Relaxed structures: SrSc2O4

In SrSc2O4, one Sr atom in 6 was replaced by K, Y or La. All runs used one cell of 42 atoms, in which the atoms and the lattice relaxed.

K substituting for Sr in SrSc2O4 (Cmcm), 1 in 6, spin-polarized, relaxed in r2SCAN:
{"group": "Amm2", "cell": {"a": 10.703, "b": 9.489, "c": 10.458}, "sites": [["K", "2a", 0, 0, 0.4474], ["O", "2a", 0, 0, 0.7744], ["O", "2b", 0.5, 0, 0.8961], ["O", "4c", 0.1487, 0, 0.0691], ["O", "4c", 0.2582, 0, 0.3315], ["O", "4c", 0.3543, 0, 0.5974], ["O", "4d", 0, 0.1673, 0.2557], ["O", "4e", 0.5, 0.1675, 0.3996], ["O", "8f", 0.1507, 0.17, 0.5748], ["O", "8f", 0.2515, 0.1685, 0.834], ["O", "8f", 0.357, 0.1654, 0.0959], ["Sc", "4c", 0.177, 0, 0.6968], ["Sc", "4c", 0.3217, 0, 0.966], ["Sc", "8f", 0.1876, 0.1653, 0.1974], ["Sc", "8f", 0.3218, 0.1661, 0.4686], ["Sr", "2b", 0.5, 0, 0.2228], ["Sr", "4d", 0, 0.1735, 0.951], ["Sr", "4e", 0.5, 0.1668, 0.7212]]}

K substituting for Sr in SrSc2O4 (Cmcm), 1 in 6, spin-polarized, relaxed in PBEsol:
{"group": "Amm2", "cell": {"a": 10.552, "b": 9.472, "c": 10.422}, "sites": [["K", "2a", 0, 0, 0.4427], ["O", "2a", 0, 0, 0.7745], ["O", "2b", 0.5, 0, 0.8963], ["O", "4c", 0.1464, 0, 0.07], ["O", "4c", 0.2572, 0, 0.3317], ["O", "4c", 0.3556, 0, 0.5968], ["O", "4d", 0, 0.1727, 0.2583], ["O", "4e", 0.5, 0.1676, 0.3986], ["O", "8f", 0.15, 0.1693, 0.5741], ["O", "8f", 0.2511, 0.1678, 0.8343], ["O", "8f", 0.3572, 0.1656, 0.0955], ["Sc", "4c", 0.1769, 0, 0.6965], ["Sc", "4c", 0.3203, 0, 0.9667], ["Sc", "8f", 0.1822, 0.1658, 0.1996], ["Sc", "8f", 0.3206, 0.1664, 0.4683], ["Sr", "2b", 0.5, 0, 0.2232], ["Sr", "4d", 0, 0.1737, 0.9476], ["Sr", "4e", 0.5, 0.1669, 0.722]]}

K substituting for Sr in SrSc2O4 (Cmcm), 1 in 6, spin-polarized, relaxed in HSE06:
{"group": "Amm2", "cell": {"a": 10.705, "b": 9.47, "c": 10.456}, "sites": [["K", "2a", 0, 0, 0.4518], ["O", "2a", 0, 0, 0.7746], ["O", "2b", 0.5, 0, 0.8948], ["O", "4c", 0.1499, 0, 0.0683], ["O", "4c", 0.2595, 0, 0.3312], ["O", "4c", 0.3537, 0, 0.5973], ["O", "4d", 0, 0.16, 0.2565], ["O", "4e", 0.5, 0.168, 0.3993], ["O", "8f", 0.1512, 0.1709, 0.5754], ["O", "8f", 0.2512, 0.169, 0.8338], ["O", "8f", 0.357, 0.165, 0.0957], ["Sc", "4c", 0.177, 0, 0.6968], ["Sc", "4c", 0.3224, 0, 0.9659], ["Sc", "8f", 0.189, 0.1646, 0.1966], ["Sc", "8f", 0.322, 0.166, 0.4689], ["Sr", "2b", 0.5, 0, 0.224], ["Sr", "4d", 0, 0.1735, 0.9504], ["Sr", "4e", 0.5, 0.1669, 0.7212]]}

Y substituting for Sr in SrSc2O4 (Cmcm), 1 in 6, relaxed in r2SCAN:
{"group": "Amm2", "cell": {"a": 10.537, "b": 9.515, "c": 10.394}, "sites": [["O", "2a", 0, 0, 0.7664], ["O", "2b", 0.5, 0, 0.9002], ["O", "4c", 0.1434, 0, 0.0707], ["O", "4c", 0.2457, 0, 0.3337], ["O", "4c", 0.354, 0, 0.5967], ["O", "4d", 0, 0.1551, 0.2834], ["O", "4e", 0.5, 0.1659, 0.3969], ["O", "8f", 0.1375, 0.1609, 0.5635], ["O", "8f", 0.2484, 0.1666, 0.8325], ["O", "8f", 0.3516, 0.1684, 0.0982], ["Sc", "4c", 0.1807, 0, 0.6989], ["Sc", "4c", 0.3184, 0, 0.9673], ["Sc", "8f", 0.179, 0.1664, 0.1995], ["Sc", "8f", 0.3193, 0.1662, 0.4664], ["Sr", "2b", 0.5, 0, 0.2186], ["Sr", "4d", 0, 0.1635, 0.9443], ["Sr", "4e", 0.5, 0.1661, 0.7207], ["Y", "2a", 0, 0, 0.4489]]}

Y substituting for Sr in SrSc2O4 (Cmcm), 1 in 6, relaxed in PBEsol:
{"group": "Amm2", "cell": {"a": 10.473, "b": 9.46, "c": 10.332}, "sites": [["O", "2a", 0, 0, 0.7665], ["O", "2b", 0.5, 0, 0.8997], ["O", "4c", 0.1428, 0, 0.0707], ["O", "4c", 0.2456, 0, 0.3337], ["O", "4c", 0.3546, 0, 0.5966], ["O", "4d", 0, 0.155, 0.2837], ["O", "4e", 0.5, 0.1659, 0.3965], ["O", "8f", 0.137, 0.1611, 0.5637], ["O", "8f", 0.2484, 0.1666, 0.8326], ["O", "8f", 0.3522, 0.1683, 0.0982], ["Sc", "4c", 0.181, 0, 0.699], ["Sc", "4c", 0.3181, 0, 0.9671], ["Sc", "8f", 0.179, 0.1664, 0.1996], ["Sc", "8f", 0.319, 0.1662, 0.4663], ["Sr", "2b", 0.5, 0, 0.2188], ["Sr", "4d", 0, 0.1636, 0.9441], ["Sr", "4e", 0.5, 0.1661, 0.7208], ["Y", "2a", 0, 0, 0.4492]]}

Y substituting for Sr in SrSc2O4 (Cmcm), 1 in 6, relaxed in HSE06:
{"group": "Amm2", "cell": {"a": 10.521, "b": 9.501, "c": 10.385}, "sites": [["O", "2a", 0, 0, 0.7669], ["O", "2b", 0.5, 0, 0.8997], ["O", "4c", 0.1437, 0, 0.0707], ["O", "4c", 0.2456, 0, 0.3338], ["O", "4c", 0.3536, 0, 0.5966], ["O", "4d", 0, 0.155, 0.2837], ["O", "4e", 0.5, 0.1659, 0.3965], ["O", "8f", 0.1377, 0.1609, 0.5636], ["O", "8f", 0.2484, 0.1667, 0.8325], ["O", "8f", 0.3512, 0.1684, 0.0981], ["Sc", "4c", 0.1804, 0, 0.6987], ["Sc", "4c", 0.3184, 0, 0.9674], ["Sc", "8f", 0.1789, 0.1663, 0.1994], ["Sc", "8f", 0.3193, 0.1661, 0.4666], ["Sr", "2b", 0.5, 0, 0.219], ["Sr", "4d", 0, 0.1636, 0.9442], ["Sr", "4e", 0.5, 0.1661, 0.721], ["Y", "2a", 0, 0, 0.4485]]}

La substituting for Sr in SrSc2O4 (Cmcm), 1 in 6, relaxed in r2SCAN:
{"group": "Amm2", "cell": {"a": 10.59, "b": 9.559, "c": 10.43}, "sites": [["La", "2a", 0, 0, 0.4471], ["O", "2a", 0, 0, 0.7651], ["O", "2b", 0.5, 0, 0.8992], ["O", "4c", 0.1449, 0, 0.0699], ["O", "4c", 0.2453, 0, 0.3348], ["O", "4c", 0.3542, 0, 0.597], ["O", "4d", 0, 0.1626, 0.2742], ["O", "4e", 0.5, 0.1658, 0.3969], ["O", "8f", 0.1427, 0.1656, 0.567], ["O", "8f", 0.2498, 0.1663, 0.8331], ["O", "8f", 0.3538, 0.1674, 0.0981], ["Sc", "4c", 0.1828, 0, 0.7012], ["Sc", "4c", 0.3198, 0, 0.9677], ["Sc", "8f", 0.1812, 0.1671, 0.1981], ["Sc", "8f", 0.3206, 0.1668, 0.4673], ["Sr", "2b", 0.5, 0, 0.2194], ["Sr", "4d", 0, 0.1624, 0.9447], ["Sr", "4e", 0.5, 0.1662, 0.7213]]}

La substituting for Sr in SrSc2O4 (Cmcm), 1 in 6, relaxed in PBEsol:
{"group": "Amm2", "cell": {"a": 10.522, "b": 9.501, "c": 10.367}, "sites": [["La", "2a", 0, 0, 0.4472], ["O", "2a", 0, 0, 0.7652], ["O", "2b", 0.5, 0, 0.8987], ["O", "4c", 0.1443, 0, 0.0699], ["O", "4c", 0.2449, 0, 0.3349], ["O", "4c", 0.3548, 0, 0.5969], ["O", "4d", 0, 0.1624, 0.2746], ["O", "4e", 0.5, 0.1658, 0.3965], ["O", "8f", 0.1421, 0.1656, 0.5671], ["O", "8f", 0.2497, 0.1663, 0.8331], ["O", "8f", 0.3543, 0.1674, 0.0981], ["Sc", "4c", 0.183, 0, 0.7013], ["Sc", "4c", 0.3195, 0, 0.9676], ["Sc", "8f", 0.1813, 0.167, 0.1982], ["Sc", "8f", 0.3202, 0.1668, 0.4671], ["Sr", "2b", 0.5, 0, 0.2195], ["Sr", "4d", 0, 0.1625, 0.9445], ["Sr", "4e", 0.5, 0.1662, 0.7214]]}

La substituting for Sr in SrSc2O4 (Cmcm), 1 in 6, relaxed in HSE06:
{"group": "Amm2", "cell": {"a": 10.571, "b": 9.544, "c": 10.422}, "sites": [["La", "2a", 0, 0, 0.447], ["O", "2a", 0, 0, 0.7654], ["O", "2b", 0.5, 0, 0.8988], ["O", "4c", 0.1452, 0, 0.0698], ["O", "4c", 0.2449, 0, 0.335], ["O", "4c", 0.3539, 0, 0.5969], ["O", "4d", 0, 0.1624, 0.2746], ["O", "4e", 0.5, 0.1658, 0.3966], ["O", "8f", 0.1428, 0.1654, 0.5669], ["O", "8f", 0.2497, 0.1663, 0.8331], ["O", "8f", 0.3533, 0.1674, 0.098], ["Sc", "4c", 0.1825, 0, 0.701], ["Sc", "4c", 0.3198, 0, 0.9679], ["Sc", "8f", 0.1809, 0.167, 0.1979], ["Sc", "8f", 0.3206, 0.1668, 0.4675], ["Sr", "2b", 0.5, 0, 0.2198], ["Sr", "4d", 0, 0.1623, 0.9443], ["Sr", "4e", 0.5, 0.1662, 0.7217]]}
